Relaxed structures: TaRh3

In TaRh3, one Rh atom in 24 was replaced by Li, Ti or W. All runs used one cell of 32 atoms, in which the atoms and the lattice relaxed.

Li substituting for Rh in TaRh3 (Pm-3m), 1 in 24, relaxed in r2SCAN:
{"group": "P4/mmm", "cell": {"a": 7.75, "c": 7.666}, "sites": [["Li", "1a", 0, 0, 0], ["Rh", "1b", 0, 0, 0.5], ["Rh", "1c", 0.5, 0.5, 0], ["Rh", "1d", 0.5, 0.5, 0.5], ["Rh", "2e", 0, 0.5, 0.5], ["Rh", "2f", 0, 0.5, 0], ["Rh", "8s", 0, 0.2489, 0.2472], ["Rh", "8t", 0.2501, 0.5, 0.2508], ["Ta", "4j", 0.2529, 0.2529, 0], ["Ta", "4k", 0.2495, 0.2495, 0.5]]}

Li substituting for Rh in TaRh3 (Pm-3m), 1 in 24, relaxed in PBEsol:
{"group": "P4/mmm", "cell": {"a": 7.712, "c": 7.636}, "sites": [["Li", "1a", 0, 0, 0], ["Rh", "1b", 0, 0, 0.5], ["Rh", "1c", 0.5, 0.5, 0], ["Rh", "1d", 0.5, 0.5, 0.5], ["Rh", "2e", 0, 0.5, 0.5], ["Rh", "2f", 0, 0.5, 0], ["Rh", "8s", 0, 0.249, 0.2475], ["Rh", "8t", 0.2501, 0.5, 0.2506], ["Ta", "4j", 0.2526, 0.2526, 0], ["Ta", "4k", 0.2496, 0.2496, 0.5]]}

Li substituting for Rh in TaRh3 (Pm-3m), 1 in 24, relaxed in r2SCAN+SOC:
{"group": "P4/mmm", "cell": {"a": 7.75, "c": 7.665}, "sites": [["Li", "1a", 0, 0, 0], ["Rh", "1b", 0, 0, 0.5], ["Rh", "1c", 0.5, 0.5, 0], ["Rh", "1d", 0.5, 0.5, 0.5], ["Rh", "2e", 0, 0.5, 0.5], ["Rh", "2f", 0, 0.5, 0], ["Rh", "8s", 0, 0.2489, 0.2472], ["Rh", "8t", 0.2501, 0.5, 0.2508], ["Ta", "4j", 0.2529, 0.2529, 0], ["Ta", "4k", 0.2495, 0.2495, 0.5]]}

Li substituting for Rh in TaRh3 (Pm-3m), 1 in 24, relaxed in HSE06:
{"group": "P4/mmm", "cell": {"a": 7.719, "c": 7.637}, "sites": [["Li", "1a", 0, 0, 0], ["Rh", "1b", 0, 0, 0.5], ["Rh", "1c", 0.5, 0.5, 0], ["Rh", "1d", 0.5, 0.5, 0.5], ["Rh", "2e", 0, 0.5, 0.5], ["Rh", "2f", 0, 0.5, 0], ["Rh", "8s", 0, 0.2491, 0.2479], ["Rh", "8t", 0.2502, 0.5, 0.2509], ["Ta", "4j", 0.2532, 0.2532, 0], ["Ta", "4k", 0.2497, 0.2497, 0.5]]}

Li substituting for Rh in TaRh3 (Pm-3m), 1 in 24, relaxed in HSE12:
{"group": "P4/mmm", "cell": {"a": 7.707, "c": 7.626}, "sites": [["Li", "1a", 0, 0, 0], ["Rh", "1b", 0, 0, 0.5], ["Rh", "1c", 0.5, 0.5, 0], ["Rh", "1d", 0.5, 0.5, 0.5], ["Rh", "2e", 0, 0.5, 0.5], ["Rh", "2f", 0, 0.5, 0], ["Rh", "8s", 0, 0.2491, 0.2482], ["Rh", "8t", 0.2502, 0.5, 0.2509], ["Ta", "4j", 0.2532, 0.2532, 0], ["Ta", "4k", 0.2498, 0.2498, 0.5]]}

Ti substituting for Rh in TaRh3 (Pm-3m), 1 in 24, relaxed in r2SCAN:
{"group": "P4/mmm", "cell": {"a": 7.791, "c": 7.661}, "sites": [["Rh", "1b", 0, 0, 0.5], ["Rh", "1c", 0.5, 0.5, 0], ["Rh", "1d", 0.5, 0.5, 0.5], ["Rh", "2e", 0, 0.5, 0.5], ["Rh", "2f", 0, 0.5, 0], ["Rh", "8s", 0, 0.2499, 0.2431], ["Rh", "8t", 0.2494, 0.5, 0.2524], ["Ta", "4j", 0.2606, 0.2606, 0], ["Ta", "4k", 0.2477, 0.2477, 0.5], ["Ti", "1a", 0, 0, 0]]}

Ti substituting for Rh in TaRh3 (Pm-3m), 1 in 24, relaxed in PBEsol:
{"group": "P4/mmm", "cell": {"a": 7.748, "c": 7.635}, "sites": [["Rh", "1b", 0, 0, 0.5], ["Rh", "1c", 0.5, 0.5, 0], ["Rh", "1d", 0.5, 0.5, 0.5], ["Rh", "2e", 0, 0.5, 0.5], ["Rh", "2f", 0, 0.5, 0], ["Rh", "8s", 0, 0.2501, 0.244], ["Rh", "8t", 0.2495, 0.5, 0.2522], ["Ta", "4j", 0.2594, 0.2594, 0], ["Ta", "4k", 0.2481, 0.2481, 0.5], ["Ti", "1a", 0, 0, 0]]}

Ti substituting for Rh in TaRh3 (Pm-3m), 1 in 24, relaxed in r2SCAN+SOC:
{"group": "P4/mmm", "cell": {"a": 7.79, "c": 7.661}, "sites": [["Rh", "1b", 0, 0, 0.5], ["Rh", "1c", 0.5, 0.5, 0], ["Rh", "1d", 0.5, 0.5, 0.5], ["Rh", "2e", 0, 0.5, 0.5], ["Rh", "2f", 0, 0.5, 0], ["Rh", "8s", 0, 0.2499, 0.2429], ["Rh", "8t", 0.2494, 0.5, 0.2524], ["Ta", "4j", 0.2607, 0.2607, 0], ["Ta", "4k", 0.2477, 0.2477, 0.5], ["Ti", "1a", 0, 0, 0]]}

Ti substituting for Rh in TaRh3 (Pm-3m), 1 in 24, relaxed in HSE06:
{"group": "P4/mmm", "cell": {"a": 7.761, "c": 7.631}, "sites": [["Rh", "1b", 0, 0, 0.5], ["Rh", "1c", 0.5, 0.5, 0], ["Rh", "1d", 0.5, 0.5, 0.5], ["Rh", "2e", 0, 0.5, 0.5], ["Rh", "2f", 0, 0.5, 0], ["Rh", "8s", 0, 0.2498, 0.2425], ["Rh", "8t", 0.2494, 0.5, 0.2523], ["Ta", "4j", 0.2615, 0.2615, 0], ["Ta", "4k", 0.2476, 0.2476, 0.5], ["Ti", "1a", 0, 0, 0]]}

Ti substituting for Rh in TaRh3 (Pm-3m), 1 in 24, relaxed in HSE12:
{"group": "P4/mmm", "cell": {"a": 7.748, "c": 7.62}, "sites": [["Rh", "1b", 0, 0, 0.5], ["Rh", "1c", 0.5, 0.5, 0], ["Rh", "1d", 0.5, 0.5, 0.5], ["Rh", "2e", 0, 0.5, 0.5], ["Rh", "2f", 0, 0.5, 0], ["Rh", "8s", 0, 0.2498, 0.2424], ["Rh", "8t", 0.2495, 0.5, 0.2524], ["Ta", "4j", 0.2617, 0.2617, 0], ["Ta", "4k", 0.2476, 0.2476, 0.5], ["Ti", "1a", 0, 0, 0]]}

W substituting for Rh in TaRh3 (Pm-3m), 1 in 24, relaxed in r2SCAN:
{"group": "P4/mmm", "cell": {"a": 7.76, "c": 7.715}, "sites": [["Rh", "1b", 0, 0, 0.5], ["Rh", "1c", 0.5, 0.5, 0], ["Rh", "1d", 0.5, 0.5, 0.5], ["Rh", "2e", 0, 0.5, 0.5], ["Rh", "2f", 0, 0.5, 0], ["Rh", "8s", 0, 0.2507, 0.2465], ["Rh", "8t", 0.2497, 0.5, 0.2519], ["Ta", "4j", 0.255, 0.255, 0], ["Ta", "4k", 0.2496, 0.2496, 0.5], ["W", "1a", 0, 0, 0]]}

W substituting for Rh in TaRh3 (Pm-3m), 1 in 24, relaxed in PBEsol:
{"group": "P4/mmm", "cell": {"a": 7.725, "c": 7.677}, "sites": [["Rh", "1b", 0, 0, 0.5], ["Rh", "1c", 0.5, 0.5, 0], ["Rh", "1d", 0.5, 0.5, 0.5], ["Rh", "2e", 0, 0.5, 0.5], ["Rh", "2f", 0, 0.5, 0], ["Rh", "8s", 0, 0.2508, 0.2466], ["Rh", "8t", 0.2497, 0.5, 0.2519], ["Ta", "4j", 0.255, 0.255, 0], ["Ta", "4k", 0.2496, 0.2496, 0.5], ["W", "1a", 0, 0, 0]]}

W substituting for Rh in TaRh3 (Pm-3m), 1 in 24, relaxed in r2SCAN+SOC:
{"group": "P4/mmm", "cell": {"a": 7.759, "c": 7.716}, "sites": [["Rh", "1b", 0, 0, 0.5], ["Rh", "1c", 0.5, 0.5, 0], ["Rh", "1d", 0.5, 0.5, 0.5], ["Rh", "2e", 0, 0.5, 0.5], ["Rh", "2f", 0, 0.5, 0], ["Rh", "8s", 0, 0.2507, 0.2467], ["Rh", "8t", 0.2497, 0.5, 0.2518], ["Ta", "4j", 0.2549, 0.2549, 0], ["Ta", "4k", 0.2497, 0.2497, 0.5], ["W", "1a", 0, 0, 0]]}

W substituting for Rh in TaRh3 (Pm-3m), 1 in 24, relaxed in HSE06:
{"group": "P4/mmm", "cell": {"a": 7.727, "c": 7.688}, "sites": [["Rh", "1b", 0, 0, 0.5], ["Rh", "1c", 0.5, 0.5, 0], ["Rh", "1d", 0.5, 0.5, 0.5], ["Rh", "2e", 0, 0.5, 0.5], ["Rh", "2f", 0, 0.5, 0], ["Rh", "8s", 0, 0.2507, 0.2464], ["Rh", "8t", 0.2497, 0.5, 0.252], ["Ta", "4j", 0.2554, 0.2554, 0], ["Ta", "4k", 0.2496, 0.2496, 0.5], ["W", "1a", 0, 0, 0]]}

W substituting for Rh in TaRh3 (Pm-3m), 1 in 24, relaxed in HSE12:
{"group": "P4/mmm", "cell": {"a": 7.715, "c": 7.677}, "sites": [["Rh", "1b", 0, 0, 0.5], ["Rh", "1c", 0.5, 0.5, 0], ["Rh", "1d", 0.5, 0.5, 0.5], ["Rh", "2e", 0, 0.5, 0.5], ["Rh", "2f", 0, 0.5, 0], ["Rh", "8s", 0, 0.2507, 0.2464], ["Rh", "8t", 0.2497, 0.5, 0.252], ["Ta", "4j", 0.2556, 0.2556, 0], ["Ta", "4k", 0.2495, 0.2495, 0.5], ["W", "1a", 0, 0, 0]]}
